Monoclinic TiGeAs2O from first principles

This crystal was derived from Si2N2O (Cmc21) by replacing Si by Ge, then replacing N by As, then replacing 50% of the Ge by Ti in an ordered pattern.

We optimised the atoms and lattice with plane-wave PBE in VASP, keeping the symmetry. We then ran the hybrid HSEsol (VASP) and r2SCAN (GPAW) on the result. For comparison we relaxed it with the machine-learned potential MACE-MPA-0.

Computing times, on virtual CPUs of a shared server
Method | k-points | One run
PBE (VASP) | 4×4×4 | not given
r2SCAN (GPAW) | 4×4×4 | 10 min on 8 CPUs
HSEsol (VASP) | 3×3×2 | not given
MACE-MPA-0 | n/a | under 1 s on 1 CPU
One run is the wall time to compute the 10-atom cell from scratch, at fixed geometry with those k-points, plus any analysis of its bands, orbitals and charges, which differs between methods.

The HSEsol k-mesh misses a band edge, which was reached by a step of 0.18 eV along the PBE bands.

data_TiGeAs2O
_symmetry_space_group_name_H-M 'P21'
_symmetry_Int_Tables_number 4
_cell_length_a 6.366
_cell_length_b 5.847
_cell_length_c 6.482
_cell_angle_alpha 90
_cell_angle_beta 113.88
_cell_angle_gamma 90
loop_
_atom_site_label
_atom_site_fract_x
_atom_site_fract_y
_atom_site_fract_z
As1 0.0627 0.7058 0.3212
As2 0.2953 0.6829 0.0061
O1 0.2797 0.1897 0.2685
Ge1 0.0386 0.2879 0.3469
Ti1 0.323 0.1265 0.0232

Ti has 3 As at 2.53 to 2.61 and 1 O at 1.76 Å; Ge has 3 As at 2.46 to 2.53 and 1 O at 1.89 Å.

At 0 K, PBE finds no imaginary vibration at the zone centre.

Property | Method and value
Band gap (eV) | PBE gives 0.39, HSEsol gives 0.80, r2SCAN gives 0.53
Formation energy (eV/atom) | PBE gives −0.704, MACE-MPA-0 gives −0.781
Volume per atom (Å³) | PBE gives 22.07, MACE-MPA-0 gives 22.79
Bulk modulus (GPa) | MACE-MPA-0 gives 21

In PBE the gap is indirect; the valence edge is mainly Ti d and As p; the conduction edge is mainly Ti d.